La2AlFeO6 (R-3m)

This crystal was derived from LaAlO3 (Pm-3m) by making a 2 + 2 superlattice of Al and Fe (111) planes.

VASP relaxed the cell in PBEsol, with PBE PAW potentials (O, Al, Fe, La), a 520 eV cutoff, Gaussian smearing of 0.1 eV. That geometry also served for r2SCAN (GPAW). A copy was also relaxed with the machine-learned potential MACE-MPA-0.

Computing times, on virtual CPUs of a shared Intel Xeon server
Method | k-points | One run
PBEsol (VASP) | 7×7×7 | not given
r2SCAN (GPAW) | 7×7×7 | 6.2 h on 8 CPUs
HSE06 (VASP) | 4×4×4 | not given
MACE-MPA-0 | n/a | under 1 s on 1 CPU
One run is the wall time to compute the 20-atom cell from scratch, at fixed geometry with those k-points, plus any analysis of its bands, orbitals and charges, which differs between methods.

A machine-learned potential finds that this structure, once disturbed, distorts and gains at least 32 meV per atom. PBEsol often misses the gap of magnetic compounds like this one. Bulk La2AlFeO6 (2 + 2 superlattice) was computed with parallel spins. At its relaxed geometry under PBEsol, one antiparallel start ends about 625 meV per magnetic atom higher, and no other order was tried.

Property | Method and value
Formation energy (eV/atom) | PBEsol gives −2.951
Spin moment per atom (μB) | PBEsol gives 0.30, r2SCAN gives 0.38
Volume per atom (Å³) | PBEsol gives 10.93, MACE-MPA-0 gives 11.69
Bulk modulus (GPa) | MACE-MPA-0 gives 173

It has no band gap in PBEsol, and the states at the Fermi level are mainly Fe d. PBEsol+DMFT in the program w2dynamics has no result, as its Monte Carlo chains stayed in different states.

At 0 K, MACE-MPA-0 finds it unstable, with imaginary vibration at the zone centre (down to 198i cm⁻¹).

{"space_group": "R-3m (No. 166, hexagonal axes)", "abc_angstrom": [5.365, 5.365, 26.301], "angles": [90, 90, 120], "sites": [["O", "18h", 0.1696, 0.3392, 0.0823], ["O", "9d", 0, 0.5, 0.5], ["O", "9e", 0, 0.5, 0], ["Fe", "6c", 0, 0, 0.1255], ["Al", "6c", 0, 0, 0.374], ["La", "6c", 0, 0, 0.2501], ["La", "3b", 0, 0, 0.5], ["La", "3a", 0, 0, 0]]}